YScZn2Ga2 (P-3m1)

YScZn2Ga2 was derived from YScCu2Ga2 (P-3m1) by replacing Cu by Zn.

Method
r2SCAN: meta-GGA DFT (our DFT code), gave the structure
PBEsol: plane-wave DFT (our DFT code), relaxed for itself

Computing times, on virtual CPUs of a shared AMD EPYC server
Method | k-points | One run
r2SCAN (our DFT code) | 10×10×6 | 46 s on 1 CPU
PBEsol (our DFT code) | 10×10×6 | 27 s on 1 CPU
MGGAC (VASP) | 10×10×6 | not given
r2SCAN+SOC (our DFT code) | 10×10×6 | 57 s on 2 CPUs
HSE06 (our DFT code) | 8×8×5 | 37 s on 4 CPUs
HSE03 (our DFT code) | 8×8×5 | 33 s on 4 CPUs
One run is the wall time to compute the 6-atom cell from scratch, at fixed geometry with those k-points, plus any analysis of its bands, orbitals and charges, which differs between methods.

A machine-learned potential finds that this structure, once disturbed, distorts and gains at least 14 meV per atom. The plasma energy is the unscreened one, from the bands' slopes on the Fermi surface, which was sampled on a fine grid of its own, and not on the k-mesh. It is not the plasmon's energy, which is shifted by transitions between bands. Among metals that have been measured, Drude fits to optical data mostly come within 10% of such values for simple and noble metals. They are up to about 40% lower for transition metals and their compounds, and lower still for strongly correlated ones. The mean over directions is a root mean square, and can be far from the value in any one direction: here the values in the basal plane and along c differ by a factor of up to 2.0. The product ρλ of resistivity and mean free path follows from the Fermi surface alone, which was sampled on a fine grid of its own, and not on the k-mesh. It assumes one mean free path λ for all electrons, and gives neither ρ nor λ by itself. The smaller it is, the less resistivity a thin film's or wire's surfaces add. As a guide to real films it is rough: among metals that have been measured, fits to resistivity against thickness match it for some, and are larger for most, at times tenfold. The mean over directions is a harmonic one, and can be far from the value in any one direction: here the values in the basal plane and along c differ by a factor of up to 2.3.

Structure
The crystal is trigonal (P-3m1). Its primitive cell in extended XYZ format, in Å:
6
Lattice="4.2994 0 0 -2.1497 3.7234 0 0 0 6.9991" pbc="T T T"
Sc 0 0 3.5
Zn 0 2.482 1.983
Zn 2.15 1.241 5.016
Ga 0 2.482 5.114
Ga 2.15 1.241 1.885
Y 0 0 0

Stability
At 0 K, PBEsol finds it unstable, with imaginary vibration at the zone centre (down to 77i cm⁻¹).

Properties
Property | r2SCAN | PBEsol
Formation energy (eV/atom) | −0.635 | −0.595
Volume per atom (Å³) | 18.67 | 18.17
Drude plasma energy (mean over directions), in eV | 3.97 | 3.98
Resistivity times mean free path, ρλ (mean over directions), in 10⁻¹⁶ Ω m² | 17.6 | 15.0

It has no band gap in r2SCAN, and the states at the Fermi level are mainly Y d and Sc d. It has none in HSE06 or HSE03 either.